Relaxed structures: PtCu3

A uniaxial stress strained PtCu3 along [110]. Positive strain is tensile. The atoms and the rest of the lattice relaxed, so that the only stress is the imposed one.

PtCu3 (Pm-3m), relaxed in PBEsol (GPAW):
{"group": "Pm-3m", "cell": {"a": 3.678}, "sites": [["Cu", "3c", 0, 0.5, 0.5], ["Pt", "1a", 0, 0, 0]]}

PtCu3 (Pm-3m), relaxed in rVV10 (our DFT code):
{"group": "Pm-3m", "cell": {"a": 3.754}, "sites": [["Cu", "3c", 0, 0.5, 0.5], ["Pt", "1a", 0, 0, 0]]}

PtCu3 (Pm-3m), relaxed in HSE06 (our DFT code):
{"group": "Pm-3m", "cell": {"a": 3.715}, "sites": [["Cu", "3c", 0, 0.5, 0.5], ["Pt", "1a", 0, 0, 0]]}

PtCu3 (Pm-3m), -3% uniaxial strain along [110], relaxed in r2SCAN (our DFT code):
{"group": "Cmmm", "cell": {"a": 5.055, "b": 5.209, "c": 3.763}, "sites": [["Cu", "2b", 0, 0.5, 0], ["Cu", "4f", 0.25, 0.25, 0.5], ["Pt", "2a", 0, 0, 0]]}

PtCu3 (Pm-3m), -3% uniaxial strain along [110], relaxed in PBEsol (GPAW):
{"group": "Cmmm", "cell": {"a": 5.045, "b": 5.196, "c": 3.758}, "sites": [["Cu", "2b", 0, 0.5, 0], ["Cu", "4f", 0.25, 0.25, 0.5], ["Pt", "2a", 0, 0, 0]]}

PtCu3 (Pm-3m), -3% uniaxial strain along [110], relaxed in rVV10 (our DFT code):
{"group": "Cmmm", "cell": {"a": 5.15, "b": 5.307, "c": 3.834}, "sites": [["Cu", "2b", 0, 0.5, 0], ["Cu", "4f", 0.25, 0.25, 0.5], ["Pt", "2a", 0, 0, 0]]}

PtCu3 (Pm-3m), -3% uniaxial strain along [110], relaxed in HSE06 (our DFT code):
{"group": "Cmmm", "cell": {"a": 5.096, "b": 5.251, "c": 3.79}, "sites": [["Cu", "2b", 0, 0.5, 0], ["Cu", "4f", 0.25, 0.25, 0.5], ["Pt", "2a", 0, 0, 0]]}

PtCu3 (Pm-3m), -1.5% uniaxial strain along [110], relaxed in r2SCAN (our DFT code):
{"group": "Cmmm", "cell": {"a": 5.133, "b": 5.21, "c": 3.724}, "sites": [["Cu", "2b", 0, 0.5, 0], ["Cu", "4f", 0.25, 0.25, 0.5], ["Pt", "2a", 0, 0, 0]]}

PtCu3 (Pm-3m), -1.5% uniaxial strain along [110], relaxed in PBEsol (GPAW):
{"group": "Cmmm", "cell": {"a": 5.123, "b": 5.199, "c": 3.718}, "sites": [["Cu", "2b", 0, 0.5, 0], ["Cu", "4f", 0.25, 0.25, 0.5], ["Pt", "2a", 0, 0, 0]]}

PtCu3 (Pm-3m), -1.5% uniaxial strain along [110], relaxed in rVV10 (our DFT code):
{"group": "Cmmm", "cell": {"a": 5.23, "b": 5.309, "c": 3.794}, "sites": [["Cu", "2b", 0, 0.5, 0], ["Cu", "4f", 0.25, 0.25, 0.5], ["Pt", "2a", 0, 0, 0]]}

PtCu3 (Pm-3m), -1.5% uniaxial strain along [110], relaxed in HSE06 (our DFT code):
{"group": "Cmmm", "cell": {"a": 5.175, "b": 5.253, "c": 3.754}, "sites": [["Cu", "2b", 0, 0.5, 0], ["Cu", "4f", 0.25, 0.25, 0.5], ["Pt", "2a", 0, 0, 0]]}

PtCu3 (Pm-3m), +1.5% uniaxial strain along [110], relaxed in r2SCAN (our DFT code):
{"group": "Cmmm", "cell": {"a": 5.212, "b": 5.289, "c": 3.645}, "sites": [["Cu", "2b", 0, 0.5, 0], ["Cu", "4f", 0.25, 0.25, 0.5], ["Pt", "2a", 0, 0, 0]]}

PtCu3 (Pm-3m), +1.5% uniaxial strain along [110], relaxed in PBEsol (GPAW):
{"group": "Cmmm", "cell": {"a": 5.203, "b": 5.279, "c": 3.638}, "sites": [["Cu", "2b", 0, 0.5, 0], ["Cu", "4f", 0.25, 0.25, 0.5], ["Pt", "2a", 0, 0, 0]]}

PtCu3 (Pm-3m), +1.5% uniaxial strain along [110], relaxed in rVV10 (our DFT code):
{"group": "Cmmm", "cell": {"a": 5.311, "b": 5.389, "c": 3.713}, "sites": [["Cu", "2b", 0, 0.5, 0], ["Cu", "4f", 0.25, 0.25, 0.5], ["Pt", "2a", 0, 0, 0]]}

PtCu3 (Pm-3m), +1.5% uniaxial strain along [110], relaxed in HSE06 (our DFT code):
{"group": "Cmmm", "cell": {"a": 5.255, "b": 5.333, "c": 3.679}, "sites": [["Cu", "2b", 0, 0.5, 0], ["Cu", "4f", 0.25, 0.25, 0.5], ["Pt", "2a", 0, 0, 0]]}

PtCu3 (Pm-3m), +3% uniaxial strain along [110], relaxed in r2SCAN (our DFT code):
{"group": "Cmmm", "cell": {"a": 5.217, "b": 5.367, "c": 3.603}, "sites": [["Cu", "2b", 0, 0.5, 0], ["Cu", "4f", 0.25, 0.25, 0.5], ["Pt", "2a", 0, 0, 0]]}

PtCu3 (Pm-3m), +3% uniaxial strain along [110], relaxed in PBEsol (GPAW):
{"group": "Cmmm", "cell": {"a": 5.209, "b": 5.357, "c": 3.594}, "sites": [["Cu", "2b", 0, 0.5, 0], ["Cu", "4f", 0.25, 0.25, 0.5], ["Pt", "2a", 0, 0, 0]]}

PtCu3 (Pm-3m), +3% uniaxial strain along [110], relaxed in rVV10 (our DFT code):
{"group": "Cmmm", "cell": {"a": 5.317, "b": 5.469, "c": 3.67}, "sites": [["Cu", "2b", 0, 0.5, 0], ["Cu", "4f", 0.25, 0.25, 0.5], ["Pt", "2a", 0, 0, 0]]}

PtCu3 (Pm-3m), +3% uniaxial strain along [110], relaxed in HSE06 (our DFT code):
{"group": "Cmmm", "cell": {"a": 5.26, "b": 5.412, "c": 3.639}, "sites": [["Cu", "2b", 0, 0.5, 0], ["Cu", "4f", 0.25, 0.25, 0.5], ["Pt", "2a", 0, 0, 0]]}

PtCu3 (Pm-3m), +3% uniaxial strain along [110], other dimensions held, relaxed in r2SCAN (our DFT code):
{"group": "Cmmm", "cell": {"a": 5.211, "b": 5.367, "c": 3.685}, "sites": [["Cu", "2b", 0, 0.5, 0], ["Cu", "4f", 0.25, 0.25, 0.5], ["Pt", "2a", 0, 0, 0]]}

PtCu3 (Pm-3m), +3% uniaxial strain along [110], other dimensions held, relaxed in PBEsol (GPAW):
{"group": "Cmmm", "cell": {"a": 5.201, "b": 5.357, "c": 3.678}, "sites": [["Cu", "2b", 0, 0.5, 0], ["Cu", "4f", 0.25, 0.25, 0.5], ["Pt", "2a", 0, 0, 0]]}

PtCu3 (Pm-3m), +3% uniaxial strain along [110], other dimensions held, relaxed in rVV10 (our DFT code):
{"group": "Cmmm", "cell": {"a": 5.31, "b": 5.469, "c": 3.754}, "sites": [["Cu", "2b", 0, 0.5, 0], ["Cu", "4f", 0.25, 0.25, 0.5], ["Pt", "2a", 0, 0, 0]]}

PtCu3 (Pm-3m), +3% uniaxial strain along [110], other dimensions held, relaxed in HSE06 (our DFT code):
{"group": "Cmmm", "cell": {"a": 5.254, "b": 5.412, "c": 3.715}, "sites": [["Cu", "2b", 0, 0.5, 0], ["Cu", "4f", 0.25, 0.25, 0.5], ["Pt", "2a", 0, 0, 0]]}
